Relaxed structures: Ti3Nb2N5

Hydrostatic pressure was applied to Ti3Nb2N5. The atoms and the lattice relaxed at each pressure.

Ti3Nb2N5 (R-3m), unstable to distortion according to a learned potential, relaxed in rSCAN (VASP):
{"group": "R-3m", "cell": {"a": 3.023, "c": 37.739}, "sites": [["N", "3a", 0, 0, 0], ["N", "6c", 0, 0, 0.198], ["N", "6c", 0, 0, 0.397], ["Nb", "6c", 0, 0, 0.0995], ["Ti", "3b", 0, 0, 0.5], ["Ti", "6c", 0, 0, 0.301]]}

Ti3Nb2N5 (R-3m), unstable to distortion according to a learned potential, relaxed in PBE (CP2K):
{"group": "R-3m", "cell": {"a": 3.038, "c": 37.815}, "sites": [["N", "3a", 0, 0, 0], ["N", "6c", 0, 0, 0.1981], ["N", "6c", 0, 0, 0.3972], ["Nb", "6c", 0, 0, 0.0995], ["Ti", "3b", 0, 0, 0.5], ["Ti", "6c", 0, 0, 0.3011]]}

Ti3Nb2N5 (R-3m), at 3 GPa, relaxed in LDA (VASP):
{"group": "R-3m", "cell": {"a": 2.982, "c": 37.092}, "sites": [["N", "3a", 0, 0, 0], ["N", "6c", 0, 0, 0.1981], ["N", "6c", 0, 0, 0.3972], ["Nb", "6c", 0, 0, 0.0995], ["Ti", "3b", 0, 0, 0.5], ["Ti", "6c", 0, 0, 0.3013]]}

Ti3Nb2N5 (R-3m), at 3 GPa, relaxed in PBE (CP2K):
{"group": "R-3m", "cell": {"a": 3.027, "c": 37.694}, "sites": [["N", "3a", 0, 0, 0], ["N", "6c", 0, 0, 0.1981], ["N", "6c", 0, 0, 0.3972], ["Nb", "6c", 0, 0, 0.0995], ["Ti", "3b", 0, 0, 0.5], ["Ti", "6c", 0, 0, 0.3011]]}

Ti3Nb2N5 (R-3m), at 6 GPa, relaxed in LDA (VASP):
{"group": "R-3m", "cell": {"a": 2.973, "c": 36.99}, "sites": [["N", "3a", 0, 0, 0], ["N", "6c", 0, 0, 0.1981], ["N", "6c", 0, 0, 0.3971], ["Nb", "6c", 0, 0, 0.0995], ["Ti", "3b", 0, 0, 0.5], ["Ti", "6c", 0, 0, 0.3013]]}

Ti3Nb2N5 (R-3m), at 6 GPa, relaxed in PBE (CP2K):
{"group": "R-3m", "cell": {"a": 3.017, "c": 37.578}, "sites": [["N", "3a", 0, 0, 0], ["N", "6c", 0, 0, 0.1981], ["N", "6c", 0, 0, 0.3972], ["Nb", "6c", 0, 0, 0.0995], ["Ti", "3b", 0, 0, 0.5], ["Ti", "6c", 0, 0, 0.3012]]}

Ti3Nb2N5 (R-3m), at 12 GPa, relaxed in LDA (VASP):
{"group": "R-3m", "cell": {"a": 2.957, "c": 36.794}, "sites": [["N", "3a", 0, 0, 0], ["N", "6c", 0, 0, 0.1981], ["N", "6c", 0, 0, 0.3971], ["Nb", "6c", 0, 0, 0.0995], ["Ti", "3b", 0, 0, 0.5], ["Ti", "6c", 0, 0, 0.3013]]}

Ti3Nb2N5 (R-3m), at 12 GPa, relaxed in rSCAN (VASP):
{"group": "R-3m", "cell": {"a": 2.986, "c": 37.322}, "sites": [["N", "3a", 0, 0, 0], ["N", "6c", 0, 0, 0.1979], ["N", "6c", 0, 0, 0.3969], ["Nb", "6c", 0, 0, 0.0995], ["Ti", "3b", 0, 0, 0.5], ["Ti", "6c", 0, 0, 0.3011]]}

Ti3Nb2N5 (R-3m), at 12 GPa, relaxed in PBE (CP2K):
{"group": "R-3m", "cell": {"a": 2.998, "c": 37.361}, "sites": [["N", "3a", 0, 0, 0], ["N", "6c", 0, 0, 0.198], ["N", "6c", 0, 0, 0.3971], ["Nb", "6c", 0, 0, 0.0995], ["Ti", "3b", 0, 0, 0.5], ["Ti", "6c", 0, 0, 0.3012]]}
